Computed properties of Na2H2S (C2/c)

This crystal was modelled from K2H2Te (C2/c) by replacing Te by S, then replacing K by Na.

The geometry is from r2SCAN (our DFT code, 500 eV cutoff) under symmetry constraints. Single-point runs followed with G0W0@r2SCAN (VASP). Values from PBEsol (our DFT code) and the machine-learned potential PET-MAD-S 1.6 follow a separate relaxation.

Computing times, on virtual CPUs of a shared AMD EPYC server
Method | k-points | One run
r2SCAN (our DFT code) | 7×7×4 | 40 s on 1 CPU
PBEsol (our DFT code) | 7×7×4 | 21 s on 1 CPU
r2SCAN+D3(BJ) (our DFT code) | 7×7×4 | 54 s on 1 CPU
mTASK (VASP) | 7×7×4 | not given
B1WC (VASP) | 4×4×2 | not given
HSE06 (our DFT code) | 4×4×2 | 34 s on 1 CPU
G0W0@r2SCAN (VASP) | 4×4×2 | not given
evGW0@r2SCAN (VASP) | 3×3×1 | not given
G0W0+BSE (VASP) | 6×6×3 | not given
PET-MAD-S 1.6 | n/a | under 1 s on 1 CPU
One run is the wall time to compute the 10-atom cell from scratch, at fixed geometry with those k-points, plus any analysis of its bands, orbitals and charges, which differs between methods. The time of a method with +BSE in its name includes its semilocal bands and screening, but not the run whose gap it borrows.

The G0W0@r2SCAN gap is rough, as its basis and k-mesh aren't fully converged. The formation energy's elemental references include the S8 molecule.

The crystal is monoclinic, C2/c (No. 15), with a = 8.232 Å, b = 4.659 Å, c = 8.133 Å, β = 110.7°. Its sites are H 8f (0.217, 0.306, 0.476); Na 8f (0.126, 0.236, 0.126); S 4e (0, 0.731, 1/4).

Property | Method and value
Band gap (eV) | r2SCAN gives 4.26, G0W0@r2SCAN gives 5.93, PBEsol gives 3.59
Formation energy (eV/atom) | r2SCAN gives −0.731, PBEsol gives −0.622, PET-MAD-S 1.6 gives −0.725
Volume per atom (Å³) | r2SCAN gives 14.59, PBEsol gives 14.39, PET-MAD-S 1.6 gives 14.53
Mean static permittivity | r2SCAN gives 7.5, PBEsol gives 8.3
Bulk modulus (GPa) | PBEsol gives 29, PET-MAD-S 1.6 gives 29
Harmonic-mean electron mass (m_e) | r2SCAN gives 0.443
Long-wavelength refractive index | r2SCAN gives 1.83, PBEsol gives 1.93
Shear modulus (GPa) | PBEsol gives 14, PET-MAD-S 1.6 gives 13

In r2SCAN the gap is indirect; the valence edge is mainly S p; the conduction edge is mainly Na s. The self-consistent evGW0@r2SCAN in the program VASP gives a band gap of 6.19 eV. Excitons were added by the Bethe-Salpeter equation (G0W0+BSE, in VASP), on PBEsol bands moved rigidly to the gap of G0W0@r2SCAN. In tests, such excitons' binding energies lay up to 35% above those of published calculations. The ions are held still. In a polar crystal their screening weakens the real binding, at times severalfold if it is well under 1 eV. The equation's k-mesh and limited bands can put its refractive index 5% off, or 10% near the absorption edge. Too narrow a borrowed gap puts the excitons too low by as much, and an index too high. In G0W0+BSE, the lowest direct exciton's binding energy is 0.70 eV, the lowest bright exciton's energy is 5.34 eV and the mean refractive index at 589 nm is 1.99. The binding energy counts from the smallest direct gap, and that exciton is bright.

At 0 K, r2SCAN finds no imaginary vibration at the zone centre.